Relaxed structures: La2MnFeO6

A uniaxial stress strained La2MnFeO6 along [0001]. Positive strain is tensile. The atoms and the rest of the lattice relaxed, so that the only stress is the imposed one.

La2MnFeO6 (R-3), -1% uniaxial strain along [0001], spin-polarized, not the ground state, relaxed in PBEsol (VASP):
{"group": "R-3", "cell": {"a": 5.536, "c": 13.075}, "sites": [["Fe", "3b", 0, 0, 0.5], ["La", "6c", 0, 0, 0.2493], ["Mn", "3a", 0, 0, 0], ["O", "18f", 0.0093, 0.4351, 0.7487]]}

La2MnFeO6 (R-3), +1% uniaxial strain along [0001], spin-polarized, not the ground state, relaxed in PBEsol (VASP):
{"group": "R-3", "cell": {"a": 5.506, "c": 13.34}, "sites": [["Fe", "3b", 0, 0, 0.5], ["La", "6c", 0, 0, 0.2496], ["Mn", "3a", 0, 0, 0], ["O", "18f", 0.0085, 0.4361, 0.7483]]}

La2MnFeO6 (R-3), +2% uniaxial strain along [0001], spin-polarized, not the ground state, relaxed in PBEsol (VASP):
{"group": "R-3", "cell": {"a": 5.492, "c": 13.472}, "sites": [["Fe", "3b", 0, 0, 0.5], ["La", "6c", 0, 0, 0.2499], ["Mn", "3a", 0, 0, 0], ["O", "18f", 0.0081, 0.4367, 0.7481]]}

La2MnFeO6 (R-3), +2% uniaxial strain along [0001], other dimensions held, spin-polarized, not the ground state, relaxed in PBEsol (VASP):
{"group": "R-3", "cell": {"a": 5.521, "c": 13.472}, "sites": [["Fe", "3b", 0, 0, 0.5], ["La", "6c", 0, 0, 0.2497], ["Mn", "3a", 0, 0, 0], ["O", "18f", 0.0084, 0.4355, 0.7482]]}
